Computed properties of HfMoV2S8 (P2/m)

HfMoV2S8 was built from HfNbV2O8 (P2/m; itself made from VO2 by substitution) by replacing O by S, then replacing Nb by Mo.

LDA: plane-wave DFT (VASP), gave the structure
MACE-MPA-0: machine-learned potential, relaxed for itself

Computing times, on virtual CPUs of a shared server
Method | k-points | Work | Runs | Total CPU time
LDA (VASP) | 5×10×3 | 5 cells of 12 atoms, relaxed | 47 | 8.7 h
r2SCAN (VASP) | 5×10×3 | 5 cells of 12 atoms, fixed geometry | 16 | 2.8 h
This crystal was computed as one of a series. A total includes any relaxation, mostly from another method's geometry, and further runs for band edges, spin states, other properties or references, whose cells and meshes can differ.

A machine-learned potential finds that this structure, once disturbed, distorts and gains at least 12 meV per atom. The density of states is a broadened average over interpolated bands, and can be 20% or more from the value at the Fermi level itself. The formation energy's elemental references include the S8 molecule.

The crystal is monoclinic (P2/m). Its primitive cell in extended XYZ format, in Å:
12
Lattice="0 5.9881 0.024 3.2157 0 0 0 0.0167 -10.4632" pbc="T T T"
S 0 2.009 -9.025
S 0 3.995 -1.414
S 1.608 5.118 -9.318
S 1.608 0.887 -1.121
S 0 2.074 -3.636
S 0 3.931 -6.803
S 1.608 5.19 -3.955
S 1.608 0.814 -6.484
V 0 0.03 -7.926
V 0 5.975 -2.514
Mo 1.608 2.994 0.012
Hf 1.608 3.002 -5.22

Method | Formation energy (eV/atom) | Volume per atom (Å³) | Bulk modulus (GPa) | Density of states within 0.4 eV of E_F (states/eV per atom)
LDA | −1.023 | 16.79 | n/a | 0.65
MACE-MPA-0 | −0.817 | 17.92 | 70 | n/a

It has no band gap in LDA.

At 0 K, MACE-MPA-0 finds it unstable, with imaginary vibration in a supercell of 24 atoms (down to 135i cm⁻¹).